Relaxed structures: GaTaAs2I2

In GaTaAs2I2 at 1 GPa, every Ga atom was replaced by Al, Sc or In. Each began in the structure of GaTaAs2I2, and the atoms and the lattice relaxed at 1 GPa within its symmetry.

AlTaAs2I2 (Pm), at 1 GPa, relaxed in PBE+D3(BJ) (VASP):
{"group": "Pm", "cell": {"a": 6.057, "b": 3.692, "c": 6.651, "beta": 92.47}, "sites": [["Al", "1b", 0.0064, 0.5, 0.5761], ["As", "1a", 0.275, 0, 0.6747], ["As", "1b", 0.7098, 0.5, 0.8351], ["I", "1a", 0.7612, 0, 0.3247], ["I", "1b", 0.262, 0.5, 0.159], ["Ta", "1a", 0.9857, 0, 0.9303]]}

ScTaAs2I2 (Pm), at 1 GPa, relaxed in PBE+D3(BJ) (VASP):
{"group": "Pm", "cell": {"a": 6.141, "b": 3.772, "c": 6.746, "beta": 90.42}, "sites": [["As", "1a", 0.2694, 0, 0.3078], ["As", "1b", 0.7353, 0.5, 0.1595], ["I", "1a", 0.7328, 0, 0.6688], ["I", "1b", 0.2614, 0.5, 0.84], ["Sc", "1b", 0.0185, 0.5, 0.4683], ["Ta", "1a", 0.9825, 0, 0.0556]]}

InTaAs2I2 (Pm), at 1 GPa, relaxed in PBE+D3(BJ) (VASP):
{"group": "Pm", "cell": {"a": 6.065, "b": 3.816, "c": 6.841, "beta": 90.58}, "sites": [["As", "1a", 0.299, 0, 0.6965], ["As", "1b", 0.7074, 0.5, 0.8496], ["I", "1a", 0.744, 0, 0.3091], ["I", "1b", 0.2499, 0.5, 0.1446], ["In", "1b", 0.0254, 0.5, 0.5686], ["Ta", "1a", 0.9743, 0, 0.9316]]}
